Relaxed structures: Ag3O

One point defect at a time was put into Ag3O: O vacancy; Ag vacancy. The perfect cell has 24 atoms. Its lattice was held, and the atoms relaxed.

Ag3O (P-31m), relaxed in r2SCAN+D4:
{"group": "P-31m", "cell": {"a": 5.294, "c": 4.957}, "sites": [["Ag", "6k", 0, 0.3112, 0.2796], ["O", "2c", "1/3", "2/3", 0]]}

A neutral O vacancy in Ag3O (P-31m), 24-atom cell, relaxed in r2SCAN:
{"group": "R32", "cell": {"a": 9.219, "c": 14.909}, "sites": [["Ag", "18f", 0.098, 0.2146, 0.0866], ["Ag", "18f", 0.101, 0.5387, 0.0944], ["Ag", "18f", 0.1019, 0.2264, 0.7612], ["O", "6c", 0, 0, 0.3347], ["O", "9d", 0, 0.6681, 0]]}

A neutral O vacancy in Ag3O (P-31m), 24-atom cell, relaxed in PBEsol:
{"group": "R32", "cell": {"a": 9.047, "c": 15.0}, "sites": [["Ag", "18f", 0.0977, 0.2149, 0.0859], ["Ag", "18f", 0.1017, 0.5405, 0.0956], ["Ag", "18f", 0.1031, 0.2249, 0.7626], ["O", "6c", 0, 0, 0.334], ["O", "9d", 0, 0.6665, 0]]}

A neutral O vacancy in Ag3O (P-31m), 24-atom cell, relaxed in r2SCAN+D4:
{"group": "R32", "cell": {"a": 9.17, "c": 14.871}, "sites": [["Ag", "18f", 0.0974, 0.2143, 0.5863], ["Ag", "18f", 0.1008, 0.5386, 0.5947], ["Ag", "18f", 0.1021, 0.2261, 0.2614], ["O", "6c", 0, 0, 0.1651], ["O", "9e", 0, 0.6676, 0.5]]}

A neutral Ag vacancy in Ag3O (P-31m), 24-atom cell, relaxed in r2SCAN:
23
Lattice="-2.6612 -4.6093 -4.9698 -5.3224 0 4.9698 -2.6612 4.6093 -4.9698" pbc="T T T"
Ag -4.481 -1.381 -6.35
Ag -4.481 1.381 -6.35
Ag -6.988 0 -6.28
O -2.664 -1.549 -4.953
O -2.664 1.549 -4.953
Ag -3.477 -3.204 -3.552
Ag -6.201 -1.425 -3.63
Ag -3.69 0 -3.613
Ag -6.201 1.425 -3.63
Ag -3.477 3.204 -3.552
Ag -4.498 -1.421 -1.439
Ag -6.987 0 -1.399
Ag -1.648 0 -1.392
Ag -4.498 1.421 -1.439
Ag -7.143 -3.192 -1.339
Ag -7.143 3.192 -1.339
O -5.317 -2.965 -0.051
O -5.317 2.965 -0.051
O -2.657 -1.496 -0.014
O -2.657 1.496 -0.014
Ag -6.138 -1.466 1.416
Ag -3.654 0 1.409
Ag -6.138 1.466 1.416

A neutral Ag vacancy in Ag3O (P-31m), 24-atom cell, relaxed in PBEsol:
23
Lattice="-2.6116 -4.5234 -5.0001 -5.2232 0 5.0001 -2.6116 4.5234 -5.0001" pbc="T T T"
Ag -4.38 -1.373 -6.402
Ag -4.38 1.373 -6.402
Ag -6.857 0 -6.316
O -2.613 -1.525 -4.976
O -2.613 1.525 -4.976
Ag -3.419 -3.131 -3.555
Ag -6.092 -1.409 -3.64
Ag -3.61 0 -3.62
Ag -6.092 1.409 -3.64
Ag -3.419 3.131 -3.555
Ag -4.41 -1.41 -1.455
Ag -4.41 1.41 -1.455
Ag -7.005 -3.111 -1.377
Ag -6.882 0 -1.427
Ag -1.636 0 -1.419
Ag -7.005 3.111 -1.377
O -5.225 -2.909 -0.049
O -2.605 -1.463 -0.008
O -2.605 1.463 -0.008
O -5.225 2.909 -0.049
Ag -6.03 -1.446 1.43
Ag -3.561 0 1.436
Ag -6.03 1.446 1.43

A neutral Ag vacancy in Ag3O (P-31m), 24-atom cell, relaxed in r2SCAN+D4:
23
Lattice="-2.6472 -4.5851 -4.957 -5.2944 0 4.957 -2.6472 4.5851 -4.957" pbc="T T T"
Ag -4.449 -1.375 -6.346
Ag -6.948 0 -6.265
Ag -4.449 1.375 -6.346
O -2.65 -1.538 -4.938
O -2.65 1.538 -4.938
Ag -6.171 -1.419 -3.616
Ag -3.674 0 -3.6
Ag -6.171 1.419 -3.616
Ag -3.453 -3.189 -3.546
Ag -3.453 3.189 -3.546
Ag -4.476 -1.42 -1.433
Ag -6.957 0 -1.401
Ag -1.645 0 -1.392
Ag -4.476 1.42 -1.433
Ag -7.108 -3.176 -1.336
Ag -7.108 3.176 -1.336
O -5.295 -2.961 -0.043
O -2.643 -1.494 -0.014
O -2.643 1.494 -0.014
O -5.295 2.961 -0.043
Ag -6.104 -1.458 1.412
Ag -3.63 0 1.408
Ag -6.104 1.458 1.412
